Crystal record: Pd4Cu5 (I4/mmm)

The starting structure is a calculated one from the Alexandria database (agm003292322).

Method
The geometry is from r2SCAN (our DFT code, 500 eV cutoff) under symmetry constraints. Single-point runs followed with the hybrid HSE06 (our DFT code). Values from PBEsol (our DFT code) follow a separate relaxation.

Computing times, on virtual CPUs of a shared AMD EPYC server
Method | k-points | One run
r2SCAN (our DFT code) | 10×10×10 | 94 s on 1 CPU
r2SCAN (VASP) | 10×10×10 | not given
PBEsol (our DFT code) | 10×10×10 | 71 s on 1 CPU
r2SCAN+D3(BJ) (our DFT code) | 10×10×10 | 70 s on 1 CPU
HSE06 (our DFT code) | 10×10×10 | 52 s on 16 CPUs
HISS (our DFT code) | 10×10×10 | 71 s on 16 CPUs
One run is the wall time to compute the 9-atom cell from scratch, at fixed geometry with those k-points, plus any analysis of its bands, orbitals and charges, which differs between methods.

HSE06 tends to make a metal's bands too wide and its moments too large, so a GGA is often nearer to measurement. The density of states is a broadened average over interpolated bands, and can be 20% or more from the value at the Fermi level itself.

Structure
The crystal is tetragonal (I4/mmm). Its primitive cell in JSON:
{"lattice_angstrom": [[-4.0295, 4.0295, 1.8203], [4.0295, -4.0295, 1.8203], [4.0295, 4.0295, -1.8203]], "species": ["Cu", "Cu", "Cu", "Cu", "Cu", "Pd", "Pd", "Pd", "Pd"], "fractional": [[0.0, 0.0, 0.0], [0.0, 0.3404, 0.3404], [0.0, 0.6596, 0.6596], [0.3404, 0.0, 0.3404], [0.6596, 0.0, 0.6596], [0.3342, 0.3342, 0.6683], [0.6658, 0.6658, 0.3317], [0.3342, 0.6658, 0.0], [0.6658, 0.3342, 0.0]]}

Stability
At 0 K, PBEsol finds no imaginary vibration at the zone centre.

Properties
Formation energy (eV/atom): r2SCAN gives −0.084, PBEsol gives −0.070
Volume per atom (Å³): r2SCAN gives 13.14, PBEsol gives 12.90
Bulk modulus (GPa): PBEsol gives 182
Density of states at E_F (states/eV per atom): r2SCAN gives 0.48, HSE06 gives 0.26, PBEsol gives 0.56
Shear modulus (GPa): PBEsol gives 53
Debye temperature from elasticity (K): PBEsol gives 319

It has no band gap in r2SCAN. It has none in HSE06 or HISS either. The force field EAM disagrees on the shear modulus, giving 36 GPa.